Relaxed structures: Al

Superlattices of Al and Au were built with (0001) interfaces. Each has n planes of Al and then n of Au, and n was varied. Each stands free: its atoms and lattice relaxed, so the two kinds of layer share one in-plane lattice. The two pure crystals are given unstrained, in the same structure.

Al (P63/mmc), relaxed in SCAN+rVV10 (VASP):
{"group": "P6_3/mmc", "cell": {"a": 2.799, "c": 4.8}, "sites": [["Al", "2c", "1/3", "2/3", 0.25]]}

AlAu (P-6m2), 1 + 1 superlattice, relaxed in r2SCAN (our DFT code):
{"group": "P-6m2", "cell": {"a": 3.211, "c": 3.847}, "sites": [["Al", "1d", "1/3", "2/3", 0.5], ["Au", "1e", "2/3", "1/3", 0]]}

AlAu (P-6m2), 1 + 1 superlattice, relaxed in PBEsol (our DFT code):
{"group": "P-6m2", "cell": {"a": 3.179, "c": 3.864}, "sites": [["Al", "1d", "1/3", "2/3", 0.5], ["Au", "1e", "2/3", "1/3", 0]]}

AlAu (P-6m2), 1 + 1 superlattice, relaxed in WC (Quantum ESPRESSO):
{"group": "P-6m2", "cell": {"a": 3.201, "c": 3.843}, "sites": [["Al", "1d", "1/3", "2/3", 0.5], ["Au", "1e", "2/3", "1/3", 0]]}

AlAu (P-3m1), 2 + 2 superlattice, relaxed in r2SCAN (our DFT code):
{"group": "P-3m1", "cell": {"a": 3.029, "c": 8.503}, "sites": [["Al", "2d", "1/3", "2/3", 0.6271], ["Au", "2d", "1/3", "2/3", 0.1424]]}

AlAu (P-3m1), 2 + 2 superlattice, relaxed in PBEsol (our DFT code):
{"group": "P-3m1", "cell": {"a": 3.012, "c": 8.486}, "sites": [["Al", "2d", "1/3", "2/3", 0.6284], ["Au", "2d", "1/3", "2/3", 0.1403]]}

AlAu (P-3m1), 2 + 2 superlattice, relaxed in WC (Quantum ESPRESSO):
{"group": "P-3m1", "cell": {"a": 3.024, "c": 8.476}, "sites": [["Al", "2d", "1/3", "2/3", 0.6282], ["Au", "2d", "1/3", "2/3", 0.1405]]}

AlAu (P-3m1), 2 + 2 superlattice, relaxed in SCAN+rVV10 (VASP):
{"group": "P-3m1", "cell": {"a": 3.062, "c": 8.254}, "sites": [["Al", "2d", "1/3", "2/3", 0.6327], ["Au", "2d", "1/3", "2/3", 0.1418]]}

AlAu (P-6m2), 3 + 3 superlattice, relaxed in r2SCAN (our DFT code):
{"group": "P-6m2", "cell": {"a": 2.992, "c": 13.051}, "sites": [["Al", "1f", "2/3", "1/3", 0.5], ["Al", "2h", "1/3", "2/3", 0.3342], ["Au", "1c", "1/3", "2/3", 0], ["Au", "2i", "2/3", "1/3", 0.1825]]}

AlAu (P-6m2), 3 + 3 superlattice, relaxed in PBEsol (our DFT code):
{"group": "P-6m2", "cell": {"a": 2.98, "c": 12.99}, "sites": [["Al", "1f", "2/3", "1/3", 0.5], ["Al", "2h", "1/3", "2/3", 0.3326], ["Au", "1c", "1/3", "2/3", 0], ["Au", "2i", "2/3", "1/3", 0.1802]]}

AlAu (P-6m2), 3 + 3 superlattice, relaxed in WC (Quantum ESPRESSO):
{"group": "P-6m2", "cell": {"a": 2.99, "c": 12.987}, "sites": [["Al", "1f", "2/3", "1/3", 0.5], ["Al", "2h", "1/3", "2/3", 0.3328], ["Au", "1c", "1/3", "2/3", 0], ["Au", "2i", "2/3", "1/3", 0.1805]]}

AlAu (P-6m2), 3 + 3 superlattice, relaxed in SCAN+rVV10 (VASP):
{"group": "P-6m2", "cell": {"a": 3.01, "c": 12.767}, "sites": [["Al", "1f", "2/3", "1/3", 0.5], ["Al", "2h", "1/3", "2/3", 0.3293], ["Au", "1c", "1/3", "2/3", 0], ["Au", "2i", "2/3", "1/3", 0.1816]]}

AlAu (P-3m1), 4 + 4 superlattice, relaxed in r2SCAN (our DFT code):
{"group": "P-3m1", "cell": {"a": 2.925, "c": 18.134}, "sites": [["Al", "2d", "1/3", "2/3", 0.4379], ["Al", "2d", "1/3", "2/3", 0.6847], ["Au", "2d", "1/3", "2/3", 0.2014], ["Au", "2d", "1/3", "2/3", 0.9333]]}

AlAu (P-3m1), 4 + 4 superlattice, relaxed in PBEsol (our DFT code):
{"group": "P-3m1", "cell": {"a": 2.903, "c": 18.202}, "sites": [["Al", "2d", "1/3", "2/3", 0.4363], ["Al", "2d", "1/3", "2/3", 0.6883], ["Au", "2d", "1/3", "2/3", 0.1974], ["Au", "2d", "1/3", "2/3", 0.9348]]}

AlAu (P-3m1), 4 + 4 superlattice, relaxed in WC (Quantum ESPRESSO):
{"group": "P-3m1", "cell": {"a": 2.943, "c": 17.84}, "sites": [["Al", "2d", "1/3", "2/3", 0.4371], ["Al", "2d", "1/3", "2/3", 0.687], ["Au", "2d", "1/3", "2/3", 0.1989], ["Au", "2d", "1/3", "2/3", 0.9343]]}

AlAu (P-3m1), 4 + 4 superlattice, relaxed in SCAN+rVV10 (VASP):
{"group": "P-3m1", "cell": {"a": 2.97, "c": 17.423}, "sites": [["Al", "2d", "1/3", "2/3", 0.4368], ["Al", "2d", "1/3", "2/3", 0.6889], ["Au", "2d", "1/3", "2/3", 0.2006], ["Au", "2d", "1/3", "2/3", 0.9338]]}

Au (P63/mmc), relaxed in WC (Quantum ESPRESSO):
{"group": "P6_3/mmc", "cell": {"a": 2.875, "c": 4.797}, "sites": [["Au", "2c", "1/3", "2/3", 0.25]]}

Au (P63/mmc), relaxed in SCAN+rVV10 (VASP):
{"group": "P6_3/mmc", "cell": {"a": 2.845, "c": 4.848}, "sites": [["Au", "2c", "1/3", "2/3", 0.25]]}
